Computed properties of Cd2Mg2SeTe3 (Pmm2)

This crystal was modelled from Cd2Zn2SeTe3 (Pmm2; itself made from CdTe by substitution) by replacing Zn by Mg.

Method
VASP relaxed the cell in PBE, with PBE PAW potentials (Mg, Se, Cd, Te), a 450 eV cutoff, Gaussian smearing of 0.02 eV. That geometry also served for the hybrid HSE06@PBE (GPAW) and GLLB-SC (GPAW). A copy was also relaxed with the machine-learned potential PET-OMat-S.

Computing times, on virtual CPUs of a shared server
Method | k-points | One run
PBE (VASP) | 6×3×4 | not given
GLLB-SC (GPAW) | 6×3×4 | 2.1 min on 4 CPUs
HSE06@PBE (GPAW) | 3×2×2 | 2.8 min on 2 CPUs
PET-OMat-S | n/a | under 1 s on 1 CPU
One run is the wall time to compute the 8-atom cell from scratch, at fixed geometry with those k-points, plus any analysis of its bands, orbitals and charges, which differs between methods.

Spin-orbit coupling is left out of the properties listed below, though the crystal holds Te.

Structure
The crystal is orthorhombic (Pmm2). Its primitive cell in POSCAR format:
Cd2Mg2SeTe3
1.0
4.572 0 0
0 9.1477 0
0 0 6.3986
Mg Se Cd Te
2 1 2 3
Direct
0.5 0.7348 0.511
0.5 0.2652 0.511
0.5 0.5 0.742
0 0 0.0055
0 0.5 0.9779
0 0.743 0.2566
0 0.257 0.2566
0.5 0 0.7392

Mg has 1 Se at 2.61 and 3 Te at 2.81 to 2.83 Å.

Stability
At 0 K, PET-OMat-S finds no imaginary vibration in a supercell of 32 atoms.

Properties
Property | Method and value
Band gap (eV) | PBE gives 1.18, HSE06@PBE gives 1.90, GLLB-SC gives 2.29
Formation energy (eV/atom) | PBE gives −0.724, PET-OMat-S gives −0.730
Volume per atom (Å³) | PBE gives 33.45, PET-OMat-S gives 33.53
Bulk modulus (GPa) | PET-OMat-S gives 37
Harmonic-mean electron mass (m_e) | PBE gives 0.123, GLLB-SC gives 0.164
Harmonic-mean hole mass (m_e) | PBE gives 0.30, GLLB-SC gives 0.38

In PBE the gap is direct; the valence edge is mainly Te p; the conduction edge is mainly Cd s and Te s.